Relaxed structures: NbSnS2Se2

One point defect at a time was put into NbSnS2Se2: Sn-on-Se antisite (next to 3 Nb); S-on-Sn antisite; S interstitial. The perfect cell has 24 atoms. Its lattice was held, and the atoms relaxed.

A neutral Sn-on-Se antisite (next to 3 Nb) in NbSnS2Se2 (P3m1), 24-atom cell, relaxed in PBE+D3(BJ) (VASP):
{"group": "P3m1", "cell": {"a": 7.148, "c": 11.765}, "sites": [["Nb", "1c", "2/3", "1/3", 0.4881], ["Nb", "3d", 0.1909, 0.3818, 0.4939], ["S", "1b", "1/3", "2/3", 0.357], ["S", "1b", "1/3", "2/3", 0.8589], ["S", "3d", 0.3223, 0.1611, 0.385], ["S", "3d", 0.3253, 0.1627, 0.8515], ["Se", "1a", 0, 0, 0.1305], ["Se", "3d", 0.006, 0.503, 0.1336], ["Se", "3d", 0.5035, 0.007, 0.6378], ["Sn", "1a", 0, 0, 0.6958], ["Sn", "1c", "2/3", "1/3", 0.9988], ["Sn", "3d", 0.167, 0.334, 0.9885]]}

A neutral S-on-Sn antisite in NbSnS2Se2 (P3m1), 24-atom cell, relaxed in PBE+D3(BJ) (VASP):
{"group": "P3m1", "cell": {"a": 7.148, "c": 11.765}, "sites": [["Nb", "1a", 0, 0, 0.4947], ["Nb", "3d", 0.0009, 0.5004, 0.4941], ["S", "1a", 0, 0, 0.0125], ["S", "1c", "2/3", "1/3", 0.3716], ["S", "1c", "2/3", "1/3", 0.8654], ["S", "3d", 0.1587, 0.3174, 0.8697], ["S", "3d", 0.1667, 0.3334, 0.3736], ["Se", "1b", "1/3", "2/3", 0.1351], ["Se", "1b", "1/3", "2/3", 0.6345], ["Se", "3d", 0.3219, 0.161, 0.1352], ["Se", "3d", 0.3336, 0.1668, 0.6331], ["Sn", "3d", 0.0047, 0.5024, 0.9896]]}

A neutral S interstitial in NbSnS2Se2 (P3m1), 24-atom cell, relaxed in PBE+D3(BJ) (VASP):
25
Lattice="3.5742 -6.1906 0 -7.1483 0 0 0 0 -11.7651" pbc="T T T"
Sn -0.076 -0.171 -11.527
Sn -1.851 -3.254 -11.442
Sn 1.748 -3.237 -11.427
Sn -3.638 -0.159 -11.441
S -3.628 -4.299 -9.968
S -5.431 -1.169 -9.968
S -1.809 -1.164 -9.961
S -0.04 -4.273 -9.929
Se -1.714 -5.207 -7.615
Se -3.429 -2.059 -7.376
Se 1.909 -5.215 -7.349
Se 0.119 -2.075 -7.34
Nb -5.168 -3.132 -5.86
Nb -0.168 -6.025 -5.814
Nb -1.658 -3.442 -5.836
Nb -3.286 -6.12 -5.747
S -1.795 -1.116 -4.816
S 0.148 -4.1 -4.339
S -3.418 -3.94 -4.332
S -5 -1.153 -4.328
Se -0.287 -0.46 -3.335
Se -1.843 -5.32 -1.43
Se 1.64 -5.262 -1.388
Se -3.614 -2.207 -1.38
S -0.056 -2.322 -1.184
